Relaxed structures: HfZr2Ti2N5

One point defect at a time was put into HfZr2Ti2N5: Zr vacancy; Ti-on-Zr antisite. The perfect cell has 50 atoms. Its lattice was held, and the atoms relaxed.

HfZr2Ti2N5 (Immm), relaxed in r2SCAN+rVV10:
{"group": "Immm", "cell": {"a": 3.138, "b": 4.451, "c": 15.702}, "sites": [["Hf", "2a", 0, 0, 0], ["N", "2d", 0, 0.5, 0], ["N", "4j", 0, 0.5, 0.1948], ["N", "4j", 0, 0.5, 0.4024], ["Ti", "4i", 0, 0, 0.4012], ["Zr", "4i", 0, 0, 0.1993]]}

A neutral Zr vacancy in HfZr2Ti2N5 (Immm), 50-atom cell, relaxed in r2SCAN:
49
Lattice="6.2901 4.46 0 4.7176 -2.23 -7.8666 -4.7176 2.23 -7.8666" pbc="T T T"
Ti 4.634 2.177 -14.158
Ti 1.647 2.133 -14.12
N 3.161 2.264 -12.686
Zr 0.065 -0.005 -12.603
Zr 1.629 2.166 -11.063
Zr -1.573 2.23 -10.968
Zr 4.686 2.19 -11.027
Zr 7.894 2.27 -11.027
N 4.732 4.448 -10.952
N 1.504 -0.006 -10.867
N 4.786 0.006 -10.867
N 1.573 4.46 -10.936
Ti 3.145 0 -9.53
Ti 0.006 4.449 -9.454
Ti 3.139 4.471 -9.454
N -3.146 2.229 -9.401
N 0 2.231 -9.401
N 3.163 2.221 -9.419
N 6.29 2.23 -9.416
N 9.417 2.239 -9.419
Ti 6.233 4.475 -9.362
N 1.572 0.005 -7.857
N 4.718 -0.005 -7.857
Hf 1.603 2.235 -7.91
Hf 4.728 2.205 -7.861
Hf 7.852 2.255 -7.861
N -1.559 4.461 -7.853
N 1.573 4.46 -7.865
N 4.704 4.459 -7.853
Hf -1.573 2.23 -7.763
N -3.19 2.221 -6.357
N 0.045 2.239 -6.357
Ti 3.145 0 -6.327
Ti -0.074 0.097 -6.253
N 3.137 2.243 -6.323
N 6.29 2.23 -6.326
N 9.443 2.217 -6.323
Ti 3.228 4.513 -6.292
N 1.573 0.031 -4.799
N 4.717 -0.031 -4.799
N 4.702 4.426 -4.819
N 1.573 4.46 -4.807
Zr 1.508 2.235 -4.736
Zr 4.722 2.173 -4.726
Zr 7.858 2.287 -4.726
Zr -0.056 0.064 -3.196
N 3.131 2.242 -3.086
Ti 1.63 2.215 -1.495
Hf 6.259 4.455 -0.044

A neutral Zr vacancy in HfZr2Ti2N5 (Immm), 50-atom cell, relaxed in PBEsol:
49
Lattice="6.2469 4.4309 0 4.6852 -2.2155 -7.8102 -4.6852 2.2155 -7.8102" pbc="T T T"
N 3.138 2.217 -15.604
Ti 1.627 2.127 -14.027
N 3.135 2.237 -12.599
Zr 0.058 -0.004 -12.507
Zr 1.61 2.159 -10.979
Zr 4.657 2.177 -10.953
Zr 7.837 2.254 -10.953
Zr -1.562 2.215 -10.902
N 1.562 4.431 -10.853
N 4.697 4.419 -10.863
N 1.505 -0.004 -10.789
N 4.742 0.004 -10.789
Ti 3.123 0 -9.448
N 3.14 2.205 -9.358
N 6.247 2.215 -9.357
N 9.353 2.226 -9.358
Ti 0.002 4.423 -9.378
Ti 3.122 4.439 -9.378
Ti 6.3 -0.01 -9.3
N -3.124 2.215 -9.341
N 0.001 2.216 -9.341
Ti 6.194 4.441 -9.3
N 1.561 0.005 -7.803
N 4.686 -0.005 -7.803
Hf 1.591 2.22 -7.847
Hf 4.694 2.195 -7.806
Hf 7.799 2.236 -7.806
N 1.562 4.431 -7.81
N 4.671 4.43 -7.793
Hf -1.562 2.215 -7.72
Ti 3.123 0 -6.278
N -3.158 2.209 -6.297
N 0.035 2.222 -6.297
N 3.115 2.225 -6.271
N 6.247 2.215 -6.273
N 9.379 2.206 -6.271
Ti -0.066 0.089 -6.217
Ti -0.07 4.381 -6.25
Ti 3.193 4.481 -6.25
N 1.558 0.027 -4.773
N 4.688 -0.027 -4.773
N 1.562 4.431 -4.783
N 4.674 4.41 -4.789
Zr 1.503 2.22 -4.697
Zr 4.687 2.167 -4.691
Zr 7.807 2.263 -4.691
Zr -0.048 0.056 -3.169
N 3.111 2.228 -3.053
Hf 6.218 4.427 -0.037

A neutral Zr vacancy in HfZr2Ti2N5 (Immm), 50-atom cell, relaxed in r2SCAN+rVV10:
49
Lattice="6.2763 4.4512 0 4.7072 -2.2256 -7.8509 -4.7072 2.2256 -7.8509" pbc="T T T"
Ti 1.641 2.132 -14.094
Ti 4.627 2.174 -14.131
N 3.154 2.255 -12.662
Zr 0.066 -0.005 -12.577
Zr 1.624 2.163 -11.041
Zr 4.676 2.185 -11.007
Zr 7.877 2.266 -11.007
Zr -1.569 2.226 -10.949
N 4.723 4.439 -10.928
N 1.569 4.451 -10.913
N 1.504 -0.005 -10.845
N 4.773 0.005 -10.845
Ti 3.138 0 -9.508
N -3.139 2.225 -9.383
N 0 2.226 -9.383
N 3.156 2.217 -9.4
N 6.276 2.226 -9.398
N 9.397 2.234 -9.4
Ti 0.005 4.442 -9.433
Ti 3.133 4.461 -9.433
Ti 6.332 -0.013 -9.343
Ti 6.22 4.465 -9.343
Hf 1.599 2.231 -7.893
N 1.568 0.005 -7.842
N 4.708 -0.005 -7.842
Hf 4.717 2.202 -7.846
Hf 7.835 2.249 -7.846
N 4.693 4.45 -7.838
N -1.555 4.453 -7.838
N 1.569 4.451 -7.847
Hf -1.569 2.226 -7.749
Ti 3.138 0 -6.315
N -3.181 2.217 -6.342
N 0.042 2.234 -6.342
N 3.129 2.239 -6.309
N 6.276 2.226 -6.313
N 9.423 2.213 -6.309
Ti 3.218 4.503 -6.281
Ti -0.072 0.094 -6.243
N 1.57 0.03 -4.792
N 4.706 -0.03 -4.792
N 4.692 4.422 -4.811
N 1.569 4.451 -4.801
Zr 1.504 2.231 -4.726
Zr 4.712 2.171 -4.716
Zr 7.841 2.281 -4.716
Zr -0.055 0.063 -3.19
N 3.123 2.238 -3.077
Hf 6.246 4.446 -0.042

A neutral Ti-on-Zr antisite in HfZr2Ti2N5 (Immm), 50-atom cell, relaxed in r2SCAN:
50
Lattice="6.2901 4.46 0 4.7176 -2.23 -7.8666 -4.7176 2.23 -7.8666" pbc="T T T"
Ti 1.589 2.203 -14.16
N 3.146 2.17 -12.667
Zr 0.023 0 -12.594
N 1.613 0 -10.975
N 4.677 0 -10.975
Zr -1.573 2.23 -10.998
Zr 1.585 2.211 -11.015
Zr 4.706 2.211 -11.011
Zr 7.875 2.249 -11.011
N 1.573 4.46 -10.933
N 4.723 4.455 -10.938
Ti 3.145 0 -9.457
Ti 6.31 0.005 -9.408
N -3.146 2.23 -9.401
N 0.001 2.23 -9.401
N 3.14 2.224 -9.398
N 6.29 2.23 -9.407
N 9.44 2.236 -9.398
Ti 0.001 4.464 -9.43
Ti 3.144 4.456 -9.43
Ti 6.27 4.455 -9.408
N 1.571 0.002 -7.868
N 4.719 -0.002 -7.868
N 7.862 0 -7.865
Hf -4.713 2.23 -7.863
Hf 1.568 2.23 -7.863
Hf 4.718 2.223 -7.865
Hf 7.862 2.237 -7.865
N 1.573 4.46 -7.863
N 4.718 4.46 -7.865
Hf -1.573 2.23 -7.845
Ti -0.016 0.027 -6.294
Ti 3.145 0 -6.309
N -3.114 2.229 -6.297
N -0.031 2.231 -6.297
N 3.142 2.235 -6.326
N 6.29 2.23 -6.329
N 9.439 2.225 -6.326
Ti -0.026 4.439 -6.303
Ti 3.171 4.481 -6.303
N 1.57 -0.004 -4.798
N 4.72 0.004 -4.798
Ti -1.573 2.23 -4.764
N 1.573 4.46 -4.801
N 4.717 4.52 -4.801
Zr 1.549 2.23 -4.728
Zr 4.717 2.236 -4.728
Zr 7.863 2.224 -4.728
Zr -0.013 0.019 -3.148
N 3.139 2.235 -3.071

A neutral Ti-on-Zr antisite in HfZr2Ti2N5 (Immm), 50-atom cell, relaxed in PBEsol:
50
Lattice="6.2469 4.4309 0 4.6852 -2.2155 -7.8102 -4.6852 2.2155 -7.8102" pbc="T T T"
Ti 1.576 2.193 -14.065
N 3.124 2.152 -12.583
Zr 0.021 0 -12.499
Zr 3.124 4.421 -12.501
N 1.606 0.001 -10.893
N 4.641 -0.001 -10.893
Zr -1.562 2.215 -10.925
Zr 1.573 2.199 -10.939
Zr 4.675 2.198 -10.937
Zr 7.819 2.233 -10.937
N 4.69 4.426 -10.852
N 1.562 4.431 -10.847
Ti 3.123 0 -9.381
Ti 0 4.433 -9.358
Ti 3.123 4.429 -9.358
Ti 6.261 0.003 -9.343
N -3.124 2.216 -9.341
N 0.001 2.215 -9.341
N 3.118 2.21 -9.337
N 6.247 2.215 -9.347
N 9.376 2.221 -9.337
Ti 6.233 4.428 -9.343
N 1.561 0.002 -7.812
N 4.686 -0.002 -7.812
N 7.807 0 -7.809
Hf -4.679 2.215 -7.804
Hf -1.562 2.215 -7.791
Hf 1.556 2.216 -7.804
Hf 4.685 2.21 -7.809
Hf 7.809 2.221 -7.809
N 1.562 4.431 -7.806
N 4.687 4.431 -7.809
Ti -0.014 0.022 -6.255
Ti 3.123 0 -6.266
N 3.12 2.22 -6.274
N 6.247 2.215 -6.277
N 9.374 2.211 -6.274
Ti -0.021 4.413 -6.259
Ti 3.144 4.449 -6.259
N -3.089 2.215 -6.241
N -0.035 2.216 -6.241
N 1.559 -0.006 -4.771
N 4.688 0.006 -4.771
N 1.562 4.431 -4.774
N 4.685 4.494 -4.773
Ti -1.562 2.215 -4.721
Zr 1.541 2.215 -4.689
Zr 4.685 2.225 -4.69
Zr -0.011 0.017 -3.128
N 3.119 2.221 -3.042

A neutral Ti-on-Zr antisite in HfZr2Ti2N5 (Immm), 50-atom cell, relaxed in r2SCAN+rVV10:
50
Lattice="6.2763 4.4512 0 4.7072 -2.2256 -7.8509 -4.7072 2.2256 -7.8509" pbc="T T T"
Ti 1.585 2.201 -14.134
Zr 0.023 0 -12.568
N 3.139 2.164 -12.645
Zr 3.139 4.444 -12.569
N 1.61 0 -10.952
N 4.666 0 -10.952
Zr -1.569 2.226 -10.977
Zr 1.581 2.207 -10.993
Zr 4.696 2.208 -10.99
Zr 7.857 2.244 -10.99
N 4.713 4.446 -10.913
N 1.569 4.451 -10.909
Ti 3.138 0 -9.435
Ti 6.293 0.005 -9.39
N -3.139 2.226 -9.383
N 0.001 2.225 -9.383
N 3.133 2.22 -9.379
N 6.276 2.226 -9.389
N 9.42 2.231 -9.379
Ti 3.137 4.448 -9.409
Ti 6.26 4.447 -9.39
Ti 0.001 4.455 -9.409
N 1.568 0.002 -7.852
N 4.708 -0.002 -7.852
N 7.845 0 -7.85
Hf -4.702 2.225 -7.847
Hf -1.569 2.226 -7.83
Hf 1.564 2.226 -7.847
Hf 4.707 2.22 -7.85
Hf 7.845 2.232 -7.85
N 1.569 4.451 -7.846
N 4.708 4.451 -7.85
Ti -0.016 0.025 -6.283
Ti 3.138 0 -6.298
N -3.106 2.225 -6.283
N -0.032 2.226 -6.283
N 3.135 2.23 -6.313
N 6.276 2.226 -6.316
N 9.418 2.221 -6.313
Ti -0.023 4.432 -6.291
Ti 3.161 4.471 -6.291
N 1.567 -0.005 -4.791
N 4.71 0.005 -4.791
Ti -1.569 2.226 -4.752
N 1.569 4.451 -4.794
N 4.706 4.512 -4.794
Zr 1.546 2.226 -4.718
Zr 4.707 2.233 -4.718
Zr -0.012 0.018 -3.142
N 3.133 2.231 -3.063
